Computed properties of ScWN3 (Pmc21)

ScWN3 was built from YWN3 (Pmc21) by replacing Y by Sc.

How was it computed?
We optimised the atoms and lattice with plane-wave PBEsol in VASP, keeping the symmetry. We then ran the hybrid HSE06 (VASP) on the result. For comparison we relaxed it with the machine-learned potential PET-MAD-S 1.6 and r2SCAN (VASP).

Computing times, on virtual CPUs of a shared Intel Xeon server
Method | k-points | One run
PBEsol (VASP) | 7×5×5 | 2.5 min on 1 CPU
r2SCAN (VASP) | 7×5×5 | 4.6 min on 1 CPU
HSE06 (VASP) | 4×3×3 | 3.9 min on 16 CPUs
RS-DDH (VASP) | 4×3×3 | 4.2 min on 16 CPUs
RPA@r2SCAN (VASP) | n/a | 71 min on 16 CPUs
PET-MAD-S 1.6 | n/a | under 1 s on 1 CPU
One run is the wall time to compute the 10-atom cell from scratch, at fixed geometry with those k-points, plus any analysis of its bands, orbitals and charges, which differs between methods. One run of RS-DDH (VASP) leaves out the run for its permittivity. The RPA's time for a cell covers about twenty starts of its program, on the primitive cell and several k-meshes, which count as one run.

A machine-learned potential finds that this structure, once disturbed, distorts and gains at least 6 meV per atom. Spin-orbit coupling is left out of the properties listed below, though the crystal holds W. Optical values are for the mean permittivity over polarisations, from direct transitions, broadened by 0.1 eV or more, and lack excitons, local fields and phonons. They have a k-mesh of their own (12×10×10), which can leave them a few per cent off. For HSE06 they come from the transitions of PBEsol, all moved by the difference between the direct gaps, which can jump by a few tenths of an eV where that gap changes its k-point or its bands. The onset of absorption is not the band gap. In tests on known crystals, it was typically 23% too low in PBEsol and 8% too low in r2SCAN, but 9% too high with the hybrid HSE06. In tests on transparent crystals, the index at 589 nm was typically 11% too high in PBEsol and 6% too high in r2SCAN, and 3 or 4% off with the hybrid HSE06.

Where are the atoms?
The crystal is orthorhombic, Pmc21 (No. 26), with a = 3.487 Å, b = 5.775 Å, c = 5.818 Å. Its sites are N 2a (0, 0.207, 0.364), 2b (1/2, 0.110, 0.720), 2b (1/2, 0.404, 0.088); Sc 2a (0, 0.148, 0.001); W 2b (1/2, 0.305, 0.465). Sc has 8 N at 2.13 to 2.62 Å; W has 5 N at 1.83 to 2.27 Å.

What is known of its stability?
At 0 K, PBEsol finds no imaginary vibration at the zone centre, though PET-MAD-S 1.6 finds it unstable, with imaginary vibration in a supercell of 80 atoms (down to 93i cm⁻¹). The RPA's numerical error is about 5 meV per atom in a crystal with a clear gap and 15 in one without, or at times three times that, so it doesn't resolve smaller differences. In RPA@r2SCAN (VASP), at the PBEsol geometry and so with some strain energy, this crystal's formation energy from the elements is −0.853 eV/atom.

What does the calculation predict?
Property | PBEsol | HSE06 | PET-MAD-S 1.6 | r2SCAN
Band gap (eV) | 1.29 | 2.24 | n/a | 1.61
Formation energy (eV/atom) | −0.987 | n/a | −1.089 | −1.073
Volume per atom (Å³) | 11.72 | n/a | 11.83 | 11.98
Onset of strong absorption (10 per μm), in eV | 2.28 | 3.23 | n/a | 2.68
Reflectance at 589 nm (%) | 37.9 | 29.1 | n/a | 31.7
Refractive index at 589 nm | 4.19 | 3.34 | n/a | 3.58

In PBEsol the gap is indirect; the valence edge is mainly N p; the conduction edge is mainly W d.